Relaxed structures from a DFT study of Fe on Si's site in GeSi (F-43m)

They can include metastable forms and reference structures, such as a clean host or a free molecule. Learned potentials proposed many of the starting structures, and made any amorphous part.

A periodic cell (FeGe27Si26, charge -2), relaxed in r2SCAN:
54
Lattice="-8.3202 0 8.3202 0 8.3202 8.3202 -8.3202 8.3202 0" pbc="T T T"
Ge -5.549 2.794 2.767
Ge -8.305 5.629 2.762
Si -9.663 9.71 4.119
Si -4.145 4.166 4.171
Si -6.872 6.977 4.174
Ge -8.334 2.8 5.535
Ge -11.094 5.568 5.542
Ge -2.773 8.31 5.544
Ge -11.088 11.065 5.548
Ge -5.556 5.519 5.569
Ge -8.315 8.318 5.55
Si -9.693 6.935 6.946
Si -4.156 6.925 6.931
Si -6.925 9.725 6.933
Si -9.712 12.49 6.924
Si -6.901 4.097 6.981
Si -12.518 9.71 6.972
Ge -8.341 0.209 8.28
Ge -11.101 2.8 8.303
Ge -8.322 5.509 8.315
Ge -13.878 5.628 8.331
Ge -11.09 8.319 8.324
Ge -5.546 8.317 8.319
Ge -8.311 11.114 8.325
Ge -11.1 13.854 8.337
Ge -14.049 10.905 8.488
Si -9.655 4.097 9.735
Si -6.934 6.917 9.704
Fe -15.235 9.441 9.718
Si -9.704 9.725 9.711
Si -4.158 9.725 9.699
Si -12.531 12.422 9.676
Si -6.931 12.531 9.707
Si -9.696 15.322 9.653
Si -12.473 6.982 9.765
Ge -16.465 10.903 10.909
Ge -11.073 5.522 11.078
Ge -8.318 8.317 11.091
Ge -2.774 8.321 11.091
Ge -11.088 11.119 11.102
Ge -13.863 13.835 11.094
Ge -13.82 8.466 11.153
Si -15.282 12.421 12.425
Si -9.708 6.925 12.479
Si -12.425 9.726 12.534
Si -6.937 9.725 12.477
Si -9.688 12.534 12.456
Si -12.493 15.258 12.464
Ge -16.623 13.85 13.85
Ge -5.547 8.32 13.862
Ge -13.854 11.119 13.87
Si -9.763 9.729 15.193
Si -12.5 12.535 15.27
Si -15.305 15.315 15.252

A periodic cell (FeGe27Si26, charge -2, atomic moments summing to 1.9 μB), relaxed in r2SCAN:
54
Lattice="-8.3202 0 8.3202 0 8.3202 8.3202 -8.3202 8.3202 0" pbc="T T T"
Ge -5.544 2.772 2.774
Ge -8.322 5.558 2.778
Ge -11.064 8.315 2.762
Si -9.649 9.729 4.106
Si -4.149 4.162 4.166
Si -6.889 6.934 4.15
Ge -5.551 5.54 5.546
Ge -8.308 8.312 5.522
Ge -11.092 11.059 5.544
Ge -8.313 13.858 5.545
Ge -8.324 2.769 5.575
Ge -13.875 8.312 5.57
Si -6.917 4.169 6.949
Si -4.146 6.934 6.92
Si -9.712 6.958 6.927
Si -6.929 9.715 6.918
Si -9.714 12.478 6.924
Si -12.534 9.729 6.984
Ge -11.06 2.768 8.314
Ge -13.859 5.558 8.316
Ge -8.329 5.561 8.307
Ge -11.118 8.315 8.329
Ge -5.537 8.323 8.312
Ge -8.32 11.09 8.319
Ge -11.092 13.858 8.325
Ge -5.662 2.773 8.43
Ge -16.581 8.36 8.367
Si -9.681 4.165 9.72
Si -12.489 6.937 9.748
Si -6.93 6.943 9.706
Fe -15.253 9.686 9.705
Si -9.721 9.714 9.71
Si -4.143 9.715 9.704
Si -12.5 12.487 9.696
Si -6.932 12.491 9.706
Si -9.694 15.254 9.666
Ge -13.921 8.361 11.043
Ge -16.517 11.095 10.984
Ge -11.091 5.539 11.082
Ge -8.325 8.322 11.099
Ge -11.121 11.091 11.1
Ge -13.85 13.885 11.108
Si -9.717 6.933 12.489
Si -12.5 9.657 12.459
Si -6.934 9.714 12.494
Si -15.259 12.49 12.465
Si -9.701 12.47 12.478
Si -12.466 15.281 12.489
Ge -13.855 11.09 13.84
Ge -11.091 8.348 13.865
Ge -11.09 13.862 13.867
Si -9.681 9.656 15.275
Si -12.477 12.47 15.258
Si -15.291 15.251 15.26

A periodic cell (FeGe27Si26), relaxed in r2SCAN:
54
Lattice="-8.3202 0 8.3202 0 8.3202 8.3202 -8.3202 8.3202 0" pbc="T T T"
Ge -5.546 2.773 2.771
Ge -8.321 5.541 2.779
Si -6.937 6.954 4.137
Si -4.164 4.171 4.154
Si -9.705 9.687 4.161
Ge -2.771 2.794 5.545
Ge -5.548 5.563 5.536
Ge -2.773 8.317 5.546
Ge -5.537 11.079 5.543
Ge -8.317 8.312 5.551
Si -6.935 4.156 6.93
Si -9.701 6.923 6.932
Si -4.158 6.937 6.932
Si -12.475 9.687 6.932
Si -6.932 9.709 6.934
Si -9.698 12.489 6.938
Ge -8.316 5.541 8.32
Ge -2.761 5.561 8.319
Ge -11.082 8.311 8.317
Ge -5.546 8.317 8.32
Ge -13.888 11.062 8.346
Ge -8.316 11.094 8.322
Ge -2.767 11.08 8.314
Ge -16.559 8.391 8.398
Si -9.707 4.156 9.698
Si -6.932 6.934 9.707
Si -12.498 6.954 9.695
Si -9.703 9.708 9.705
Si -4.159 9.709 9.706
Fe -15.257 9.785 9.701
Si -12.475 12.474 9.72
Si -6.93 12.486 9.706
Si -9.686 15.271 9.72
Ge -13.948 8.399 11.008
Ge -11.103 5.563 11.091
Ge -8.319 8.318 11.094
Ge -16.613 11.062 11.068
Ge -11.092 11.079 11.101
Ge -13.866 13.864 11.093
Ge -11.098 16.634 11.094
Si -9.706 6.936 12.481
Si -12.495 9.684 12.461
Si -6.93 9.709 12.479
Si -15.241 12.474 12.483
Si -9.704 12.469 12.484
Si -12.477 15.244 12.481
Ge -8.316 5.561 13.875
Ge -8.322 11.08 13.872
Ge -11.09 13.856 13.866
Ge -13.863 16.633 13.86
Si -12.473 12.469 15.25
Si -9.69 9.684 15.268
Si -15.239 15.27 15.273
Ge -13.856 13.859 16.634

A periodic cell (FeGe27Si26, atomic moments summing to 2.1 μB), relaxed in r2SCAN:
54
Lattice="-8.3202 0 8.3202 0 8.3202 8.3202 -8.3202 8.3202 0" pbc="T T T"
Ge -0.021 2.765 2.778
Ge -8.31 5.568 2.776
Si -4.161 4.162 4.155
Si -6.909 6.954 4.151
Si -9.708 9.662 4.168
Ge -2.768 2.79 5.547
Ge -5.54 5.559 5.537
Ge -2.771 8.318 5.548
Ge -8.308 8.302 5.561
Ge -5.532 11.082 5.552
Si -6.931 4.155 6.914
Si -9.698 6.913 6.94
Si -4.156 6.935 6.933
Si -12.47 9.663 6.926
Si -6.929 9.709 6.938
Si -9.694 12.481 6.941
Ge -8.299 0.089 8.331
Ge -5.544 2.762 8.291
Ge -8.313 5.524 8.323
Ge -13.863 5.57 8.325
Ge -2.76 5.559 8.316
Ge -11.078 8.305 8.33
Ge -5.547 8.313 8.322
Ge -8.307 11.095 8.328
Ge -2.78 11.09 8.311
Si -9.719 4.154 9.704
Si -6.932 6.922 9.706
Si -12.489 6.957 9.725
Si -9.698 9.709 9.707
Si -4.164 9.71 9.704
Fe -15.251 9.767 9.707
Si -12.47 12.46 9.711
Si -6.928 12.499 9.708
Si -9.689 15.278 9.706
Ge -11.102 5.56 11.096
Ge -8.316 8.312 11.091
Ge -2.788 8.309 11.088
Ge -13.892 8.397 11.073
Ge -11.085 11.081 11.104
Ge -5.549 11.095 11.089
Ge -13.871 13.843 11.087
Si -9.707 6.936 12.481
Si -12.471 9.684 12.487
Si -6.933 9.709 12.474
Si -15.248 12.463 12.49
Si -9.7 12.49 12.471
Si -12.483 15.23 12.471
Ge -5.547 8.306 13.847
Ge -8.32 5.56 13.875
Ge -8.326 11.091 13.856
Ge -11.091 13.86 13.867
Si -9.716 9.702 15.239
Si -12.485 12.489 15.258
Si -15.254 15.278 15.265

A periodic cell (FeGe27Si26, atomic moments summing to 3.4 μB), relaxed in r2SCAN:
54
Lattice="-8.3202 0 8.3202 0 8.3202 8.3202 -8.3202 8.3202 0" pbc="T T T"
Ge -2.79 5.561 2.772
Si -6.92 6.933 4.142
Si -9.687 9.685 4.144
Si -4.164 4.157 4.151
Ge -2.772 2.785 5.545
Ge -5.543 5.559 5.528
Ge -8.305 8.31 5.541
Ge -8.322 13.878 5.562
Si -6.937 4.177 6.915
Si -9.707 6.936 6.928
Si -4.154 6.93 6.927
Si -12.493 9.684 6.95
Si -6.928 9.704 6.931
Si -9.698 12.474 6.94
Ge -5.532 2.846 8.31
Ge -8.321 5.554 8.317
Ge -16.611 8.339 8.345
Ge -11.094 8.31 8.33
Ge -5.542 8.314 8.318
Ge -8.312 11.084 8.324
Ge -11.075 13.878 8.316
Si -9.721 4.175 9.698
Si -12.495 6.935 9.713
Si -6.931 6.934 9.707
Si -9.706 9.705 9.708
Si -4.155 9.704 9.704
Fe -15.259 9.77 9.699
Si -12.46 12.496 9.72
Si -6.93 12.479 9.706
Si -9.691 15.25 9.7
Ge -8.324 2.847 11.108
Ge -13.901 8.348 11.058
Ge -8.321 8.316 11.096
Ge -11.097 11.079 11.1
Ge -5.548 11.084 11.088
Ge -13.858 13.88 11.099
Ge -8.321 13.858 11.097
Ge -11.085 16.633 11.082
Si -9.71 6.93 12.483
Si -12.487 9.674 12.47
Si -6.932 9.705 12.482
Si -15.239 12.498 12.5
Si -9.704 12.466 12.485
Si -12.469 15.258 12.487
Ge -11.094 8.324 13.864
Ge -13.857 11.079 13.86
Ge -8.32 11.078 13.877
Ge -11.089 13.857 13.868
Ge -13.874 16.631 13.871
Si -9.699 9.672 15.258
Si -12.473 12.467 15.251
Si -15.26 15.25 15.266
Ge -11.082 11.078 16.635
Ge -13.861 13.859 16.635

A periodic cell (FeGe27Si26, charge -4), relaxed in r2SCAN:
54
Lattice="-8.3202 0 8.3202 0 8.3202 8.3202 -8.3202 8.3202 0" pbc="T T T"
Ge -2.765 5.507 2.767
Ge -8.325 5.606 2.769
Si -9.642 9.719 4.093
Si -4.158 4.166 4.181
Si -6.864 6.946 4.165
Ge -8.318 8.301 5.537
Ge -8.323 13.817 5.542
Ge -8.335 2.8 5.572
Ge -5.565 5.506 5.574
Ge -11.107 5.553 5.553
Ge -2.778 8.335 5.559
Ge -11.102 11.032 5.553
Si -4.154 6.923 6.93
Si -6.934 9.712 6.93
Si -9.725 12.479 6.931
Si -6.901 4.113 7.018
Si -9.71 6.947 6.953
Si -12.568 9.719 7.009
Ge -8.317 0.134 8.32
Ge -11.079 2.8 8.325
Ge -8.336 5.514 8.322
Ge -13.887 5.607 8.328
Ge -11.128 8.306 8.342
Ge -5.54 8.303 8.313
Ge -8.332 11.082 8.331
Ge -11.114 13.819 8.34
Ge -14.11 10.919 8.544
Si -9.706 15.279 9.628
Si -6.944 6.928 9.712
Fe -15.239 9.424 9.734
Si -9.731 9.714 9.725
Si -4.158 9.719 9.697
Si -12.577 12.437 9.666
Si -6.948 12.509 9.707
Si -9.63 4.112 9.76
Si -12.502 6.951 9.794
Ge -16.421 10.916 10.873
Ge -8.347 8.302 11.113
Ge -13.851 8.417 11.144
Ge -11.132 11.124 11.101
Ge -5.561 11.096 11.096
Ge -13.87 13.839 11.107
Ge -11.083 16.627 11.081
Si -15.309 12.436 12.407
Si -9.727 6.923 12.502
Si -12.459 9.719 12.519
Si -6.961 9.715 12.497
Si -9.698 12.506 12.462
Si -12.495 15.272 12.474
Ge -13.873 11.12 13.848
Ge -13.892 16.622 13.884
Si -9.729 9.706 15.244
Si -12.513 12.502 15.28
Si -15.348 15.274 15.258

A periodic cell (FeGe27Si26, charge -4, atomic moments summing to 1.5 μB), relaxed in r2SCAN:
54
Lattice="-8.3202 0 8.3202 0 8.3202 8.3202 -8.3202 8.3202 0" pbc="T T T"
Ge -8.327 5.575 2.774
Ge -11.06 8.32 2.75
Si -9.624 9.748 4.077
Si -4.144 4.165 4.17
Si -6.877 6.938 4.162
Ge -11.093 5.557 5.544
Ge -8.303 8.321 5.519
Ge -11.094 11.031 5.542
Ge -8.311 13.847 5.537
Ge -8.331 2.781 5.578
Ge -5.554 5.523 5.555
Ge -13.884 8.318 5.571
Si -4.141 6.938 6.911
Si -9.705 6.972 6.934
Si -6.919 9.731 6.92
Si -9.721 12.48 6.917
Si -6.902 4.15 6.974
Si -12.561 9.748 7.008
Ge -8.276 0.09 8.347
Ge -11.052 2.78 8.307
Ge -8.33 5.546 8.306
Ge -13.864 5.574 8.312
Ge -11.123 8.321 8.335
Ge -5.534 8.312 8.309
Ge -8.318 11.091 8.322
Ge -11.102 13.845 8.33
Ge -14.074 11.025 8.509
Si -9.694 15.274 9.636
Si -9.655 4.147 9.737
Si -6.932 6.949 9.705
Fe -15.218 9.544 9.738
Si -9.722 9.731 9.718
Si -4.142 9.731 9.689
Si -12.529 12.472 9.673
Si -6.933 12.515 9.706
Si -12.483 6.941 9.764
Ge -16.436 11.026 10.894
Ge -11.081 5.524 11.078
Ge -8.328 8.313 11.1
Ge -13.86 8.354 11.112
Ge -11.127 11.103 11.098
Ge -5.546 11.091 11.089
Ge -13.852 13.871 11.106
Si -15.284 12.477 12.435
Si -9.726 6.938 12.493
Si -12.483 9.687 12.481
Si -6.946 9.73 12.492
Si -9.704 12.491 12.475
Si -12.477 15.296 12.476
Ge -13.86 11.106 13.836
Ge -11.092 8.345 13.865
Si -9.692 9.673 15.26
Si -12.479 12.491 15.257
Si -15.317 15.271 15.257

A periodic cell (FeGe27Si26, charge -3, atomic moments summing to 1.2 μB), relaxed in r2SCAN:
54
Lattice="-8.3202 0 8.3202 0 8.3202 8.3202 -8.3202 8.3202 0" pbc="T T T"
Ge -5.545 2.786 2.776
Ge -8.332 5.586 2.775
Ge -11.065 8.325 2.764
Si -9.629 9.753 4.082
Si -4.144 4.169 4.179
Si -6.884 6.941 4.166
Ge -11.095 5.561 5.546
Ge -8.315 8.325 5.521
Ge -11.098 11.032 5.545
Ge -8.33 2.792 5.588
Ge -5.558 5.532 5.558
Ge -13.88 8.325 5.574
Si -4.152 6.941 6.919
Si -9.708 6.966 6.936
Si -6.929 9.728 6.918
Si -9.731 12.485 6.914
Si -6.897 4.151 6.98
Si -12.563 9.752 7.01
Ge -11.05 2.791 8.317
Ge -8.337 5.541 8.307
Ge -13.869 5.581 8.315
Ge -11.124 8.327 8.329
Ge -5.547 8.328 8.32
Ge -8.326 11.107 8.317
Ge -11.105 13.857 8.331
Ge -8.275 0.088 8.356
Ge -14.075 11.024 8.509
Si -9.703 15.278 9.644
Si -6.937 6.93 9.707
Fe -15.221 9.548 9.74
Si -9.727 9.73 9.716
Si -4.142 9.73 9.699
Si -12.534 12.472 9.666
Si -6.938 12.51 9.709
Si -9.657 4.148 9.751
Si -12.48 6.942 9.76
Ge -16.441 11.026 10.898
Ge -11.086 5.532 11.084
Ge -13.866 8.349 11.107
Ge -8.325 8.328 11.098
Ge -11.136 11.114 11.096
Ge -13.854 13.868 11.111
Si -15.297 12.476 12.436
Si -9.725 6.94 12.492
Si -12.496 9.682 12.475
Si -6.944 9.732 12.499
Si -9.704 12.485 12.474
Si -12.482 15.29 12.48
Ge -13.869 11.117 13.835
Ge -11.096 8.363 13.868
Ge -16.635 13.858 13.861
Si -9.689 9.669 15.272
Si -12.483 12.486 15.262
Si -15.315 15.274 15.259

A periodic cell (FeGe27Si26, charge -1, atomic moments summing to 1.1 μB), relaxed in r2SCAN:
54
Lattice="-8.3202 0 8.3202 0 8.3202 8.3202 -8.3202 8.3202 0" pbc="T T T"
Ge -5.549 2.785 2.767
Ge -8.309 5.593 2.773
Si -9.689 9.685 4.149
Si -4.153 4.165 4.162
Si -6.888 6.965 4.156
Ge -11.092 5.547 5.545
Ge -2.773 8.312 5.545
Ge -11.089 11.087 5.547
Ge -5.549 5.54 5.552
Ge -8.308 8.306 5.552
Si -6.921 4.133 6.943
Si -9.698 6.926 6.94
Si -4.157 6.93 6.933
Si -12.489 9.686 6.947
Si -6.929 9.716 6.934
Si -9.705 12.486 6.932
Ge -8.316 0.133 8.314
Ge -8.319 5.522 8.317
Ge -13.868 5.593 8.326
Ge -11.086 8.308 8.329
Ge -5.546 8.316 8.32
Ge -8.31 11.105 8.326
Ge -11.092 13.867 8.328
Ge -13.941 11.014 8.381
Si -9.69 4.129 9.713
Si -6.932 6.923 9.705
Si -12.485 6.967 9.746
Fe -15.25 9.645 9.705
Si -9.702 9.717 9.707
Si -4.161 9.717 9.703
Si -12.494 12.449 9.701
Si -6.93 12.515 9.707
Si -9.692 15.294 9.682
Ge -16.571 11.013 11.019
Ge -11.086 5.54 11.083
Ge -8.318 8.315 11.091
Ge -2.778 8.314 11.089
Ge -13.868 8.434 11.097
Ge -11.088 11.093 11.105
Ge -13.864 13.845 11.094
Si -9.708 6.929 12.479
Si -12.452 9.695 12.505
Si -6.933 9.716 12.476
Si -15.258 12.45 12.465
Si -9.693 12.503 12.466
Si -12.485 15.248 12.473
Ge -5.549 8.312 13.86
Ge -13.851 11.094 13.869
Ge -8.33 11.097 13.86
Ge -16.633 13.864 13.861
Si -9.735 9.703 15.22
Si -12.492 12.504 15.264
Si -15.281 15.29 15.261
Ge -11.098 11.097 16.625

A periodic cell (FeGe27Si26, charge -1, atomic moments summing to 2.7 μB), relaxed in r2SCAN:
54
Lattice="-8.3202 0 8.3202 0 8.3202 8.3202 -8.3202 8.3202 0" pbc="T T T"
Ge -8.32 5.55 2.777
Ge -2.785 5.549 2.77
Ge -11.068 8.317 2.759
Si -6.902 6.935 4.148
Si -9.668 9.712 4.127
Si -4.161 4.161 4.163
Ge -11.089 5.544 5.548
Ge -5.554 5.542 5.546
Ge -8.307 8.311 5.53
Ge -11.092 11.084 5.545
Ge -13.872 8.313 5.559
Si -6.936 4.162 6.942
Si -4.155 6.929 6.926
Si -9.713 6.953 6.928
Si -6.929 9.709 6.925
Si -9.703 12.478 6.928
Si -12.511 9.709 6.965
Ge -11.07 2.76 8.315
Ge -13.858 5.55 8.315
Ge -8.33 5.561 8.312
Ge -16.61 8.349 8.333
Ge -11.111 8.313 8.333
Ge -5.54 8.319 8.316
Ge -8.315 11.09 8.32
Ge -11.083 13.866 8.319
Ge -5.589 2.809 8.383
Si -9.708 4.175 9.709
Si -12.495 6.939 9.737
Si -6.931 6.938 9.707
Fe -15.265 9.711 9.695
Si -9.711 9.71 9.706
Si -4.15 9.711 9.706
Si -12.472 12.495 9.714
Si -6.929 12.488 9.705
Si -9.692 15.252 9.678
Ge -8.261 2.814 11.037
Ge -8.322 8.319 11.096
Ge -13.903 8.362 11.065
Ge -11.105 11.081 11.103
Ge -5.547 11.09 11.093
Ge -13.85 13.886 11.104
Si -9.71 6.929 12.483
Si -12.485 9.663 12.473
Si -6.933 9.709 12.487
Si -15.24 12.488 12.477
Si -9.705 12.472 12.481
Si -12.462 15.275 12.486
Ge -11.095 8.324 13.863
Ge -13.852 11.082 13.854
Ge -8.328 11.081 13.882
Ge -16.632 13.864 13.865
Si -9.702 9.662 15.255
Si -12.471 12.47 15.256
Si -15.275 15.251 15.259

A periodic cell (FeGe27Si26, charge -1, atomic moments summing to 4 μB), relaxed in r2SCAN:
54
Lattice="-8.3202 0 8.3202 0 8.3202 8.3202 -8.3202 8.3202 0" pbc="T T T"
Ge -2.756 2.761 0.004
Ge -5.544 2.773 2.774
Ge -0.021 2.787 2.798
Ge -8.323 5.544 2.778
Ge -11.09 8.311 2.78
Si -6.921 6.949 4.143
Si -4.16 4.176 4.157
Si -9.712 9.714 4.168
Ge -2.772 2.781 5.545
Ge -5.555 5.565 5.529
Ge -8.321 8.309 5.542
Ge -8.312 2.76 5.564
Ge -13.859 8.311 5.55
Si -6.906 4.166 6.925
Si -9.697 6.919 6.936
Si -4.153 6.939 6.926
Si -12.469 9.714 6.926
Si -6.935 9.707 6.929
Si -9.703 12.494 6.935
Ge -5.518 2.787 8.299
Ge -13.856 5.545 8.312
Ge -8.311 5.524 8.325
Ge -11.091 8.309 8.314
Ge -5.545 8.317 8.32
Ge -8.319 11.093 8.319
Ge -11.078 13.884 8.327
Ge -16.606 8.334 8.353
Si -9.713 4.167 9.728
Si -6.93 6.929 9.708
Si -12.492 6.951 9.714
Si -9.708 9.707 9.703
Si -4.154 9.707 9.711
Fe -15.259 9.788 9.698
Si -12.467 12.487 9.689
Si -6.929 12.488 9.705
Si -9.693 15.267 9.7
Ge -13.906 8.345 11.05
Ge -11.108 5.566 11.082
Ge -8.318 8.317 11.094
Ge -11.103 11.082 11.092
Ge -13.866 13.847 11.09
Si -9.71 6.938 12.484
Si -12.494 9.677 12.463
Si -6.927 9.706 12.484
Si -15.27 12.486 12.488
Si -9.699 12.461 12.481
Si -12.478 15.24 12.481
Ge -11.094 8.334 13.861
Ge -13.867 11.082 13.853
Ge -11.087 13.845 13.867
Ge -16.629 13.882 13.879
Si -9.694 9.675 15.265
Si -12.476 12.461 15.254
Si -15.26 15.266 15.265

A periodic cell (FeGe64Si63, atomic moments summing to 3.4 μB), relaxed in r2SCAN:
128
Lattice="-11.0936 0 11.0936 0 11.0936 11.0936 -11.0936 11.0936 0" pbc="T T T"
Ge -5.545 5.546 0.001
Ge -2.782 5.558 2.775
Ge -11.091 8.326 2.775
Ge -5.548 8.317 2.772
Si -12.447 12.468 4.132
Si -4.16 4.158 4.157
Si -6.936 6.932 4.158
Si -9.686 9.702 4.157
Ge -5.545 0.002 5.548
Ge -2.76 2.778 5.535
Ge -11.092 5.546 5.548
Ge -5.549 5.547 5.545
Ge -13.866 8.322 5.546
Ge -8.321 8.315 5.548
Ge -11.077 11.088 5.541
Ge -0.001 5.557 5.557
Ge -2.777 8.326 5.551
Si -6.937 4.158 6.933
Si -9.707 6.936 6.933
Si -4.161 6.929 6.933
Si -12.478 9.711 6.929
Si -6.933 9.707 6.928
Si -15.253 12.476 6.934
Si -9.702 12.482 6.931
Si -12.477 15.251 6.935
Ge -5.559 2.777 8.333
Ge -13.865 5.546 8.322
Ge -8.319 5.559 8.311
Ge -16.64 8.322 8.321
Ge -11.093 8.324 8.317
Ge -5.543 8.326 8.317
Ge -13.867 11.096 8.321
Ge -8.318 11.092 8.319
Ge -11.091 13.863 8.32
Ge -13.866 16.64 8.321
Ge -8.321 16.641 8.32
Ge -11.091 19.409 8.319
Si -9.71 4.174 9.698
Si -12.482 6.942 9.704
Si -6.929 6.935 9.703
Si -15.258 9.711 9.708
Si -9.706 9.708 9.706
Si -4.155 9.708 9.707
Si -18.056 12.467 9.738
Si -12.48 12.482 9.707
Si -6.931 12.482 9.705
Si -15.253 15.251 9.71
Si -9.707 15.253 9.707
Si -12.478 18.024 9.709
Ge -11.089 0.007 11.094
Ge -13.858 2.768 11.089
Ge -8.327 2.83 11.1
Ge -11.096 5.56 11.09
Ge -5.538 5.556 11.092
Ge -19.412 8.326 11.095
Ge -13.87 8.324 11.094
Ge -8.316 8.321 11.091
Ge -16.647 11.089 11.109
Ge -11.093 11.094 11.094
Ge -5.546 11.093 11.093
Ge -13.867 13.863 11.096
Ge -8.319 13.866 11.094
Ge -11.091 16.639 11.097
Ge -13.866 19.41 11.095
Si -12.485 4.173 12.476
Si -15.254 6.937 12.479
Si -9.706 6.939 12.481
Si -18.033 9.704 12.5
Si -12.481 9.708 12.481
Si -6.931 9.708 12.481
Fe -20.804 12.487 12.477
Si -15.256 12.482 12.485
Si -9.705 12.48 12.482
Si -4.157 12.481 12.476
Si -18.02 15.266 12.489
Si -12.481 15.253 12.48
Si -6.931 15.253 12.482
Si -15.253 18.029 12.483
Si -9.707 18.03 12.48
Si -12.474 20.796 12.464
Ge -11.083 2.831 13.864
Ge -8.315 5.562 13.873
Ge -11.096 8.321 13.87
Ge -19.423 11.107 13.862
Ge -13.868 11.092 13.869
Ge -8.318 11.094 13.869
Ge -2.764 11.091 13.854
Ge -16.646 13.862 13.874
Ge -11.093 13.866 13.868
Ge -5.545 13.863 13.865
Ge -13.867 16.64 13.867
Ge -8.323 16.638 13.865
Ge -16.634 19.419 13.869
Si -12.484 6.935 15.258
Si -15.259 9.707 15.254
Si -9.706 9.707 15.255
Si -18.026 12.459 15.255
Si -12.482 12.482 15.255
Si -6.932 12.482 15.255
Si -20.793 15.268 15.264
Si -15.255 15.253 15.254
Si -9.706 15.252 15.255
Si -18.022 18.037 15.259
Si -12.479 18.026 15.254
Si -15.247 20.806 15.253
Ge -16.635 11.1 16.645
Ge -11.094 11.092 16.64
Ge -19.407 13.862 16.636
Ge -13.868 13.868 16.644
Ge -8.322 13.862 16.642
Ge -16.64 16.641 16.641
Ge -19.412 19.418 16.646
Si -12.48 9.708 18.032
Si -15.254 12.476 18.026
Si -9.711 12.481 18.03
Si -18.027 15.253 18.026
Si -12.478 15.252 18.03
Si -20.798 18.029 18.027
Si -15.252 18.027 18.028
Si -18.028 20.806 18.033
Ge -13.872 11.1 19.408
Ge -8.333 11.09 19.421
Ge -16.637 13.868 19.412
Ge -11.098 13.862 19.421
Si -12.481 12.458 20.799
Si -15.25 15.252 20.803
Si -18.026 18.026 20.801
Si -20.817 20.793 20.804

A periodic cell (FeGe64Si63, charge -1, atomic moments summing to 2.7 μB), relaxed in r2SCAN:
128
Lattice="-11.0936 0 11.0936 0 11.0936 11.0936 -11.0936 11.0936 0" pbc="T T T"
Ge -11.093 8.325 2.777
Ge -5.548 8.306 2.772
Si -12.42 12.472 4.104
Si -4.152 4.154 4.153
Si -6.932 6.92 4.162
Si -9.667 9.692 4.152
Ge -5.545 5.531 5.548
Ge -13.865 8.321 5.545
Ge -8.321 8.304 5.548
Ge -16.637 11.092 5.548
Ge -11.071 11.079 5.525
Ge -13.84 13.856 5.522
Ge -11.094 5.542 5.553
Ge -2.778 8.324 5.55
Si -6.94 4.156 6.94
Si -9.703 6.934 6.933
Si -4.161 6.925 6.933
Si -12.475 9.715 6.924
Si -6.934 9.704 6.926
Si -15.252 12.48 6.934
Si -9.703 12.479 6.92
Si -12.474 15.248 6.928
Ge -11.096 2.765 8.343
Ge -13.864 5.544 8.323
Ge -8.324 5.558 8.313
Ge -16.641 8.321 8.322
Ge -11.093 8.323 8.313
Ge -5.542 8.324 8.317
Ge -13.867 11.092 8.32
Ge -8.319 11.092 8.316
Ge -16.667 13.856 8.345
Ge -11.089 13.858 8.315
Ge -13.871 16.624 8.317
Ge -11.092 19.394 8.32
Si -9.702 4.18 9.703
Si -12.483 6.946 9.705
Si -6.93 6.935 9.703
Si -15.263 9.716 9.713
Si -9.705 9.707 9.704
Si -4.15 9.703 9.708
Si -12.48 12.481 9.707
Si -6.929 12.478 9.704
Si -15.261 15.246 9.713
Si -9.707 15.251 9.704
Si -12.481 18.008 9.705
Si -18.084 12.471 9.763
Ge -13.841 2.764 11.091
Ge -8.369 2.823 11.138
Ge -16.634 5.542 11.093
Ge -11.1 5.559 11.086
Ge -5.542 5.554 11.097
Ge -19.411 8.325 11.093
Ge -13.874 8.323 11.095
Ge -8.319 8.319 11.093
Ge -22.153 11.097 11.119
Ge -16.662 11.081 11.115
Ge -11.092 11.092 11.094
Ge -5.54 11.091 11.093
Ge -13.871 13.858 11.098
Ge -8.318 13.863 11.092
Ge -11.087 16.634 11.1
Ge -13.864 19.396 11.095
Si -12.469 20.785 12.445
Si -12.478 4.177 12.485
Si -15.254 6.934 12.484
Si -9.706 6.934 12.481
Si -18.038 9.695 12.518
Si -12.482 9.708 12.482
Si -6.93 9.707 12.479
Fe -20.809 12.485 12.475
Si -15.266 12.479 12.484
Si -9.705 12.48 12.482
Si -4.146 12.48 12.476
Si -6.929 15.25 12.48
Si -18.027 15.269 12.48
Si -12.483 15.25 12.48
Si -15.253 18.025 12.478
Si -9.705 18.033 12.482
Ge -11.04 2.827 13.827
Ge -19.453 11.108 13.832
Ge -13.842 22.177 13.845
Ge -13.872 5.556 13.863
Ge -11.094 8.319 13.868
Ge -13.872 11.092 13.868
Ge -8.319 11.091 13.869
Ge -16.661 13.857 13.873
Ge -11.094 13.863 13.87
Ge -5.541 13.858 13.863
Ge -13.871 16.636 13.87
Ge -8.323 16.633 13.864
Ge -19.404 16.654 13.877
Ge -16.63 19.417 13.867
Si -18.045 12.44 15.237
Si -15.241 20.81 15.247
Si -12.484 6.935 15.258
Si -15.262 9.705 15.253
Si -9.708 9.706 15.258
Si -12.483 12.478 15.258
Si -6.932 12.481 15.255
Si -15.261 15.244 15.252
Si -20.801 15.275 15.262
Si -9.706 15.25 15.258
Si -18.02 18.04 15.259
Si -12.478 18.024 15.253
Ge -11.09 5.556 16.648
Ge -16.643 11.101 16.639
Ge -11.094 11.091 16.647
Ge -19.408 13.859 16.622
Ge -13.871 13.863 16.646
Ge -8.324 13.858 16.646
Ge -16.639 16.64 16.642
Ge -19.413 19.415 16.649
Si -12.479 9.702 18.036
Si -15.254 12.465 18.027
Si -9.711 12.479 18.041
Si -18.028 15.245 18.021
Si -12.476 15.243 18.036
Si -20.803 18.026 18.027
Si -15.251 18.028 18.029
Si -18.031 20.809 18.036
Ge -13.865 11.101 19.415
Ge -16.633 13.864 19.41
Ge -19.411 16.636 19.409
Ge -19.434 22.174 19.435
Si -12.462 12.439 20.815
Si -15.243 15.243 20.805
Si -18.027 18.024 20.802
Si -20.835 20.781 20.805
